Computed properties of CeNiSi (P63/mmc)

This crystal was built from CeNiGe (P63/mmc) by replacing Ge by Si.

How was it computed?
Structure relaxed by PBEsol in the program VASP. Also run on that structure: the hybrid HSE06 (VASP). Relaxed separately: the machine-learned potential PET-OMat-S and r2SCAN (VASP).

Computing times, on virtual CPUs of a shared AMD EPYC server
Method | k-points | One run
PBEsol (VASP) | 7×7×3 | 64 s on 1 CPU
r2SCAN (VASP) | 7×7×3 | 4 min on 1 CPU
HSE06 (VASP) | 4×4×2 | 5.6 min on 4 CPUs
MN12-SX (VASP) | 4×4×2 | 7.9 min on 4 CPUs
PET-OMat-S | n/a | under 1 s on 1 CPU
One run is the wall time to compute the 6-atom cell from scratch, at fixed geometry with those k-points, plus any analysis of its bands, orbitals and charges, which differs between methods.

The properties listed below are for a state with no moment on Ni. Optical values are for the mean permittivity over polarisations, from direct transitions, broadened by 0.1 eV or more, and lack excitons, local fields and phonons. They have a k-mesh of their own (12×12×6), which can leave them a few per cent off. In tests on known crystals, the index and extinction at 193 nm were typically 0.1 off, and at times 0.6.

Where are the atoms?
data_CeNiSi
_symmetry_space_group_name_H-M 'P63/mmc'
_symmetry_Int_Tables_number 194
_cell_length_a 4.068
_cell_length_b 4.068
_cell_length_c 7.544
_cell_angle_alpha 90
_cell_angle_beta 90
_cell_angle_gamma 120
loop_
_atom_site_label
_atom_site_fract_x
_atom_site_fract_y
_atom_site_fract_z
Ni1 0.3333 0.6667 0.25
Si1 0.6667 0.3333 0.25
Ce1 0 0 0

What does the calculation predict?
Property | PBEsol | HSE06 | PET-OMat-S | r2SCAN
Band gap (eV) | 0.00 | 0.36 | n/a | 0.00
Formation energy (eV/atom) | −0.727 | n/a | −0.734 | −0.746
Volume per atom (Å³) | 18.02 | n/a | 18.72 | 18.57
Reflectance at 589 nm (%) | 55.7 | n/a | n/a | 57.0
Refractive index at 589 nm | 2.78 | n/a | n/a | 2.80
Extinction coefficient at 193 nm | 2.08 | n/a | n/a | 1.87
Bulk modulus (GPa) | n/a | n/a | 99 | 109
Shear modulus (GPa) | n/a | n/a | 32 | 39
Debye temperature from elasticity (K) | n/a | n/a | 275 | 305

It has no band gap in PBEsol.

What is known of its stability?
At 0 K, r2SCAN finds no imaginary vibration at the zone centre.